Tetragonal Ti3RePt2 from first principles

This crystal was modelled from Ti3MoNi2 (P4/mmm) by replacing Mo by Re, then replacing Ni by Pt.

We optimised the atoms and lattice with plane-wave r2SCAN in our DFT code, keeping the symmetry. We then ran PBEsol+SOC (VASP) on the result. For comparison we relaxed it with the hybrid HSE06 (our DFT code) and PBEsol (our DFT code).

Computing times, on virtual CPUs of a shared AMD EPYC server
Method | k-points | One run
r2SCAN (our DFT code) | 12×12×4 | 43 s on 1 CPU
PBEsol (our DFT code) | 12×12×4 | 29 s on 1 CPU
PBEsol+SOC (VASP) | 12×12×4 | not given
OFR2 (VASP) | 12×12×4 | not given
r2SCAN+rVV10 (our DFT code) | 12×12×4 | 82 s on 1 CPU
HISS (our DFT code) | 10×10×3 | 31 s on 4 CPUs
HSE06 (our DFT code) | 10×10×3 | 29 s on 4 CPUs
One run is the wall time to compute the 6-atom cell from scratch, at fixed geometry with those k-points, plus any analysis of its bands, orbitals and charges, which differs between methods.

A machine-learned potential finds that this structure, once disturbed, distorts and gains at least 9 meV per atom. HSE06 tends to make a metal's bands too wide and its moments too large, so a GGA is often nearer to measurement. The density of states is a broadened average over interpolated bands, and can be 20% or more from the value at the Fermi level itself.

Tetragonal, P4/mmm (No. 123), with a = 3.219 Å, c = 8.919 Å
Ti 1a (0, 0, 0), 2g (0, 0, 0.339)
Pt 2h (1/2, 1/2, 0.161)
Re 1d (1/2, 1/2, 1/2)

Property | Method and value
Formation energy (eV/atom) | r2SCAN gives −0.820, HSE06 gives −0.870, PBEsol gives −0.752
Volume per atom (Å³) | r2SCAN gives 15.41, HSE06 gives 15.31, PBEsol gives 15.11
Bulk modulus (GPa) | HSE06 gives 225, PBEsol gives 221
Density of states at E_F (states/eV per atom) | r2SCAN gives 0.86, HSE06 gives 0.62, PBEsol gives 0.94, PBEsol+SOC gives 0.96
Shear modulus (GPa) | HSE06 gives 76, PBEsol gives 70
Debye temperature from elasticity (K) | HSE06 gives 325, PBEsol gives 311
Highest phonon at Γ (cm⁻¹) | r2SCAN gives 311, HSE06 gives 319, PBEsol gives 309

It has no band gap in r2SCAN, and the states at the Fermi level are mainly Ti d. It has none in HISS or HSE06 either.

At 0 K, r2SCAN finds no imaginary vibration at the zone centre, though the machine-learned potential PET-OMat-S finds it unstable, with imaginary vibration in a supercell of 24 atoms (down to 65i cm⁻¹).